NbRuGe (P-6m2)

The starting structure is a calculated one from the Open Quantum Materials Database.

How was it computed?
Our DFT code relaxed the cell in r2SCAN, with our DFT code's soft PAW datasets, plane waves to 500 eV, Gaussian smearing of 0.1 eV. A copy was also relaxed with the hybrid HSE06 (our DFT code).

Computing times, on virtual CPUs of a shared AMD EPYC server
Method | k-points | One run
r2SCAN (our DFT code) | 10×10×13 | 30 s on 1 CPU
SCAN (GPAW) | 10×10×13 | not given
HSE06 (our DFT code) | 8×8×11 | 52 s on 2 CPUs
HSE12s (our DFT code) | 8×8×11 | 51 s on 2 CPUs
RPA@r2SCAN (VASP) | n/a | not given
PBEsol+DMFT (w2dynamics) | 22×16×16 | not given
One run is the wall time to compute the 3-atom cell from scratch, at fixed geometry with those k-points, plus any analysis of its bands, orbitals and charges, which differs between methods. The RPA's time for a cell covers about twenty starts of its program, on the primitive cell and several k-meshes, which count as one run. DMFT's k-points and times are for primitive cells, which can have fewer atoms, and one run covers its bands and all the iterations of its loop.

The plasma energy is the unscreened one, from the bands' slopes on the Fermi surface, which was sampled on a fine grid of its own, and not on the k-mesh. It is not the plasmon's energy, which is shifted by transitions between bands. Among metals that have been measured, Drude fits to optical data mostly come within 10% of such values for simple and noble metals. They are up to about 40% lower for transition metals and their compounds, and lower still for strongly correlated ones. The mean over directions is a root mean square. The resistivity is only the part that phonons cause in a perfect, ordered crystal, by the Boltzmann equation with harmonic phonons and no thermal expansion. In tests, half of 74 compounds measured 1.1 to 2 times r2SCAN's value, or 1.2 to 2.1 times PBEsol's, in part from their defects. A quarter measured more, carbides often several times as much, and a few about a third less than was computed. The mean over directions is the inverse of the mean conductivity, and is near a polycrystal's value. HSE06 tends to make a metal's bands too wide and its moments too large, so a GGA is often nearer to measurement.

Where are the atoms?
{"space_group": "P-6m2 (No. 187)", "abc_angstrom": [4.27, 4.27, 2.916], "angles": [90, 90, 120], "sites": [["Ge", "1f", 0.6667, 0.3333, 0.5], ["Nb", "1a", 0, 0, 0], ["Ru", "1d", 0.3333, 0.6667, 0.5]]}

What does the calculation predict?
Property | Method and value
Formation energy (eV/atom) | r2SCAN gives −0.416, HSE06 gives −0.527
Volume per atom (Å³) | r2SCAN gives 15.35, HSE06 gives 15.13
Resistivity from phonons at 300 K (mean over directions), in μΩ cm | r2SCAN gives 29.4
Drude plasma energy (mean over directions), in eV | r2SCAN gives 5.56

It has no band gap in r2SCAN, and the states at the Fermi level are mainly Nb d and Ru d. It has none in HSE06 or HSE12s either. Dynamical mean-field theory (PBEsol+DMFT in w2dynamics; U = 3 eV and J = 0.48 eV on Nb d; U = 4.7 eV and J = 0.62 eV on Ru d) describes the paramagnet at 600 K. Such results depend on U and J. The paramagnet is a Fermi liquid. It has a mass enhancement of 1.1 and no large unscreened d moment.

What is known of its stability?
At 0 K, r2SCAN finds no imaginary vibration in a supercell of 192 atoms. The RPA's numerical error is about 5 meV per atom in a crystal with a clear gap and 15 in one without, or at times three times that, so it doesn't resolve smaller differences. In RPA@r2SCAN (VASP), at the r2SCAN geometry, this crystal's formation energy from the elements is −0.416 eV/atom.